Relaxed structures: V2Ru

One point defect at a time was put into V2Ru: V vacancy (next to 8 V); V vacancy (next to 5 Ru and 9 V). The perfect cell has 36 atoms. Its lattice was held, and the atoms relaxed.

A neutral V vacancy (next to 8 V) in V2Ru (P-3m1), 36-atom cell, relaxed in r2SCAN:
{"group": "P-31m", "cell": {"a": 7.291, "c": 10.312}, "sites": [["Ru", "6k", 0, 0.3325, 0.3325], ["Ru", "6k", 0, 0.3344, 0.8344], ["V", "1b", 0, 0, 0.5], ["V", "2c", "1/3", "2/3", 0], ["V", "2d", "1/3", "2/3", 0.5], ["V", "2e", 0, 0, 0.2467], ["V", "4h", "1/3", "2/3", 0.2499], ["V", "6k", 0, 0.3283, 0.0773], ["V", "6k", 0, 0.3334, 0.5805]]}

A neutral V vacancy (next to 8 V) in V2Ru (P-3m1), 36-atom cell, relaxed in PBEsol:
{"group": "P-31m", "cell": {"a": 7.249, "c": 10.248}, "sites": [["Ru", "6k", 0, 0.3321, 0.3326], ["Ru", "6k", 0, 0.3352, 0.834], ["V", "1b", 0, 0, 0.5], ["V", "2c", "1/3", "2/3", 0], ["V", "2d", "1/3", "2/3", 0.5], ["V", "2e", 0, 0, 0.2464], ["V", "4h", "1/3", "2/3", 0.2499], ["V", "6k", 0, 0.3283, 0.0773], ["V", "6k", 0, 0.3335, 0.5804]]}

A neutral V vacancy (next to 5 Ru and 9 V) in V2Ru (P-3m1), 36-atom cell, relaxed in r2SCAN:
{"group": "P31m", "cell": {"a": 7.291, "c": 10.312}, "sites": [["Ru", "1a", 0, 0, 0.3311], ["Ru", "1a", 0, 0, 0.8319], ["Ru", "2b", "1/3", "2/3", 0.3341], ["Ru", "2b", "1/3", "2/3", 0.8358], ["Ru", "3c", 0, 0.3341, 0.6661], ["Ru", "3c", 0, 0.3377, 0.164], ["V", "1a", 0, 0, 0.5822], ["V", "2b", "1/3", "2/3", 0.0784], ["V", "2b", "1/3", "2/3", 0.58], ["V", "3c", 0, 0.3254, 0.9218], ["V", "3c", 0, 0.3303, 0.4175], ["V", "3c", 0, 0.6641, 0.7528], ["V", "3c", 0, 0.6663, 0.5003], ["V", "3c", 0, 0.6688, 0.2485], ["V", "3c", 0, 0.6751, 0.0018]]}

A neutral V vacancy (next to 5 Ru and 9 V) in V2Ru (P-3m1), 36-atom cell, relaxed in PBEsol:
{"group": "P31m", "cell": {"a": 7.249, "c": 10.248}, "sites": [["Ru", "1a", 0, 0, 0.3307], ["Ru", "1a", 0, 0, 0.8333], ["Ru", "2b", "1/3", "2/3", 0.3341], ["Ru", "2b", "1/3", "2/3", 0.8353], ["Ru", "3c", 0, 0.3342, 0.6661], ["Ru", "3c", 0, 0.3356, 0.1645], ["V", "1a", 0, 0, 0.582], ["V", "2b", "1/3", "2/3", 0.0785], ["V", "2b", "1/3", "2/3", 0.5797], ["V", "3c", 0, 0.3263, 0.9222], ["V", "3c", 0, 0.3297, 0.4175], ["V", "3c", 0, 0.6646, 0.7527], ["V", "3c", 0, 0.6662, 0.5003], ["V", "3c", 0, 0.6679, 0.248], ["V", "3c", 0, 0.6732, 0.0016]]}
